Relaxed structures: MoS2

In MoS2, one Mo atom in 8 was replaced by Al, Fe or Bi. All runs used one cell of 24 atoms, in which the atoms and the lattice relaxed.

Al substituting for Mo in MoS2 (P63/mmc), 1 in 8, relaxed in rVV10:
{"group": "P-6m2", "cell": {"a": 6.496, "c": 12.284}, "sites": [["Al", "1a", 0, 0, 0], ["Mo", "1f", "2/3", "1/3", 0.5], ["Mo", "3j", 0.0018, 0.5009, 0], ["Mo", "3k", 0.1667, 0.3334, 0.5], ["S", "2g", 0, 0, 0.3727], ["S", "2i", "2/3", "1/3", 0.1264], ["S", "6n", 0.0001, 0.5, 0.3726], ["S", "6n", 0.1665, 0.333, 0.1262]]}

Fe substituting for Mo in MoS2 (P63/mmc), 1 in 8, spin-polarized, relaxed in rVV10:
{"group": "P-6m2", "cell": {"a": 6.43, "c": 12.352}, "sites": [["Fe", "1a", 0, 0, 0], ["Mo", "1f", "2/3", "1/3", 0.5], ["Mo", "3j", 0.501, 0.0019, 0], ["Mo", "3k", 0.1667, 0.3334, 0.5], ["S", "2g", 0, 0, 0.3725], ["S", "2i", "2/3", "1/3", 0.1282], ["S", "6n", 0.0002, 0.5001, 0.3723], ["S", "6n", 0.1624, 0.3249, 0.1233]]}
